Relaxed structures: ZrNb3C4

Biaxial strain was applied to ZrNb3C4 in the (0001) plane. Positive strain is tensile. Indices refer to the conventional cell of the ordered crystal (R-3m). On the cubic axes of the simpler crystal in which Zr and Nb aren't told apart, (0001) is of the type {111}. The atoms and the rest of the lattice relaxed, so that the only stress is the imposed one.

ZrNb3C4 (R-3m), -1% biaxial strain in the (0001) plane, relaxed in PBEsol (Quantum ESPRESSO):
{"group": "R-3m", "cell": {"a": 3.147, "c": 31.423}, "sites": [["C", "6c", 0, 0, 0.1259], ["C", "6c", 0, 0, 0.3778], ["Nb", "3b", 0, 0, 0.5], ["Nb", "6c", 0, 0, 0.2483], ["Zr", "3a", 0, 0, 0]]}

ZrNb3C4 (R-3m), +1% biaxial strain in the (0001) plane, relaxed in PBEsol (Quantum ESPRESSO):
{"group": "R-3m", "cell": {"a": 3.211, "c": 30.987}, "sites": [["C", "6c", 0, 0, 0.1258], ["C", "6c", 0, 0, 0.3778], ["Nb", "3b", 0, 0, 0.5], ["Nb", "6c", 0, 0, 0.2481], ["Zr", "3a", 0, 0, 0]]}

ZrNb3C4 (R-3m), +2% biaxial strain in the (0001) plane, relaxed in PBEsol (Quantum ESPRESSO):
{"group": "R-3m", "cell": {"a": 3.243, "c": 30.775}, "sites": [["C", "6c", 0, 0, 0.1258], ["C", "6c", 0, 0, 0.3778], ["Nb", "3b", 0, 0, 0.5], ["Nb", "6c", 0, 0, 0.248], ["Zr", "3a", 0, 0, 0]]}

ZrNb3C4 (R-3m), +2% biaxial strain in the (0001) plane, other dimensions held, relaxed in PBEsol (Quantum ESPRESSO):
{"group": "R-3m", "cell": {"a": 3.243, "c": 31.2}, "sites": [["C", "6c", 0, 0, 0.1258], ["C", "6c", 0, 0, 0.3779], ["Nb", "3b", 0, 0, 0.5], ["Nb", "6c", 0, 0, 0.2481], ["Zr", "3a", 0, 0, 0]]}
